Crystal record: PdPtAsI (P3m1)

The starting structure is that of PdTe (P6_3/mmc), with Te replaced by equal parts of As and I and half of the Pd replaced by Pt in one ordered arrangement.

Method
Structure relaxed by PBE in the program GPAW. Relaxed separately: the machine-learned potential SevenNet-0 and PBEsol (VASP).

Computing times, on virtual CPUs of a shared server
Method | k-points | One run
PBE (GPAW) | 11×11×6 | 62 s on 6 CPUs
PBEsol (VASP) | 11×11×6 | not given
r2SCAN (GPAW) | 11×11×6 | 2.6 min on 4 CPUs
HSEsol (VASP) | 6×6×3 | not given
SevenNet-0 | n/a | under 1 s on 1 CPU
One run is the wall time to compute the 4-atom cell from scratch, at fixed geometry with those k-points, plus any analysis of its bands, orbitals and charges, which differs between methods.

A machine-learned potential finds that this structure, once disturbed, distorts and gains at least 53 meV per atom. The density of states is a broadened average over interpolated bands, and can be 20% or more from the value at the Fermi level itself. The formation energy's elemental references include the I2 molecule. The Fermi velocity is from interpolated bands, which at times puts it 10 to 20% too low.

Properties
Formation energy (eV/atom): PBE gives −0.075, SevenNet-0 gives −0.211, PBEsol gives −0.118
Volume per atom (Å³): PBE gives 21.78, SevenNet-0 gives 21.35, PBEsol gives 20.43
Density of states at E_F (states/eV per atom): PBE gives 0.63, PBEsol gives 0.51
Mean Fermi velocity (10⁵ m/s): PBE gives 3.4, PBEsol gives 4.1

It has no band gap in PBE.

Stability
At 0 K, SevenNet-0 finds it unstable, with imaginary vibration in a supercell of 32 atoms (down to 45i cm⁻¹).

Structure
The crystal is trigonal (P3m1). Its primitive cell in extended XYZ format, in Å:
4
Lattice="3.8795 0 0 -1.9398 3.3598 0 0 0 6.6836" pbc="T T T"
As 1.94 1.12 4.958
Pd 0 0 6.375
I 0 2.24 1.696
Pt 0 0 3.68